Relaxed structures: HfTi4S5Se5

In HfTi4S5Se5, every Ti atom was replaced by V or Zr. Each began in the structure of HfTi4S5Se5, and the atoms and the lattice relaxed within its symmetry.

HfTi4S5Se5 (P3m1), relaxed in PBE+D3(BJ) (GPAW):
{"group": "P3m1", "cell": {"a": 3.467, "c": 28.664}, "sites": [["Hf", "1a", 0, 0, 0.4979], ["S", "1b", "1/3", "2/3", 0.3434], ["S", "1b", "1/3", "2/3", 0.9552], ["S", "1c", "2/3", "1/3", 0.0491], ["S", "1c", "2/3", "1/3", 0.2465], ["S", "1c", "2/3", "1/3", 0.6529], ["Se", "1b", "1/3", "2/3", 0.1518], ["Se", "1b", "1/3", "2/3", 0.5573], ["Se", "1b", "1/3", "2/3", 0.7557], ["Se", "1c", "2/3", "1/3", 0.4385], ["Se", "1c", "2/3", "1/3", 0.8525], ["Ti", "1a", 0, 0, 0.0959], ["Ti", "1a", 0, 0, 0.2949], ["Ti", "1a", 0, 0, 0.6999], ["Ti", "1a", 0, 0, 0.9085]]}

HfZr4S5Se5 (P3m1), held on the lattice of HfTi4S5Se5, relaxed in PBE+D3(BJ) (GPAW):
{"group": "P3m1", "cell": {"a": 3.467, "c": 28.665}, "sites": [["Hf", "1a", 0, 0, 0.4983], ["S", "1b", "1/3", "2/3", 0.3513], ["S", "1b", "1/3", "2/3", 0.9585], ["S", "1c", "2/3", "1/3", 0.045], ["S", "1c", "2/3", "1/3", 0.2449], ["S", "1c", "2/3", "1/3", 0.6451], ["Se", "1b", "1/3", "2/3", 0.1573], ["Se", "1b", "1/3", "2/3", 0.5571], ["Se", "1b", "1/3", "2/3", 0.7576], ["Se", "1c", "2/3", "1/3", 0.4395], ["Se", "1c", "2/3", "1/3", 0.8462], ["Zr", "1a", 0, 0, 0.0972], ["Zr", "1a", 0, 0, 0.2981], ["Zr", "1a", 0, 0, 0.6977], ["Zr", "1a", 0, 0, 0.9063]]}
